Relaxed structures: In4N2AsSb

In In4N2AsSb, every In atom was replaced by Al or Ga. Each began in the structure of In4N2AsSb, and the atoms and the lattice relaxed within its symmetry.

In4N2AsSb (P3m1), unstable to distortion according to a learned potential, relaxed in LAK (VASP):
{"group": "P3m1", "cell": {"a": 4.046, "c": 13.541}, "sites": [["As", "1a", 0, 0, 0.9062], ["In", "1a", 0, 0, 0.3089], ["In", "1a", 0, 0, 0.7051], ["In", "1c", "2/3", "1/3", 0.5082], ["In", "1c", "2/3", "1/3", 0.9853], ["N", "1a", 0, 0, 0.4699], ["N", "1c", "2/3", "1/3", 0.6684], ["Sb", "1c", "2/3", "1/3", 0.199]]}

In4N2AsSb (P3m1), unstable to distortion according to a learned potential, relaxed in LDA (CP2K):
{"group": "P3m1", "cell": {"a": 3.91, "c": 13.31}, "sites": [["As", "1a", 0, 0, 0.9044], ["In", "1a", 0, 0, 0.3104], ["In", "1a", 0, 0, 0.7044], ["In", "1c", "2/3", "1/3", 0.5075], ["In", "1c", "2/3", "1/3", 0.9873], ["N", "1a", 0, 0, 0.4707], ["N", "1c", "2/3", "1/3", 0.6689], ["Sb", "1c", "2/3", "1/3", 0.1975]]}

Al4N2AsSb (P3m1), unstable to distortion according to a learned potential, relaxed in LDA (CP2K):
{"group": "P3m1", "cell": {"a": 3.178, "c": 14.37}, "sites": [["Al", "1a", 0, 0, 0.3597], ["Al", "1a", 0, 0, 0.6952], ["Al", "1c", "2/3", "1/3", 0.529], ["Al", "1c", "2/3", "1/3", 0.9777], ["As", "1a", 0, 0, 0.8691], ["N", "1a", 0, 0, 0.4967], ["N", "1c", "2/3", "1/3", 0.6628], ["Sb", "1c", "2/3", "1/3", 0.1608]]}

Ga4N2AsSb (P3m1), unstable to distortion according to a learned potential, relaxed in LAK (VASP):
{"group": "P3m1", "cell": {"a": 3.357, "c": 15.555}, "sites": [["As", "1a", 0, 0, 0.8681], ["Ga", "1a", 0, 0, 0.372], ["Ga", "1a", 0, 0, 0.7048], ["Ga", "1c", "2/3", "1/3", 0.5404], ["Ga", "1c", "2/3", "1/3", 0.959], ["N", "1a", 0, 0, 0.5069], ["N", "1c", "2/3", "1/3", 0.6705], ["Sb", "1c", "2/3", "1/3", 0.1294]]}

Ga4N2AsSb (P3m1), unstable to distortion according to a learned potential, relaxed in LDA (CP2K):
{"group": "P3m1", "cell": {"a": 3.252, "c": 14.647}, "sites": [["As", "1a", 0, 0, 0.8737], ["Ga", "1a", 0, 0, 0.3526], ["Ga", "1a", 0, 0, 0.7033], ["Ga", "1c", "2/3", "1/3", 0.5294], ["Ga", "1c", "2/3", "1/3", 0.9771], ["N", "1a", 0, 0, 0.493], ["N", "1c", "2/3", "1/3", 0.6659], ["Sb", "1c", "2/3", "1/3", 0.1561]]}
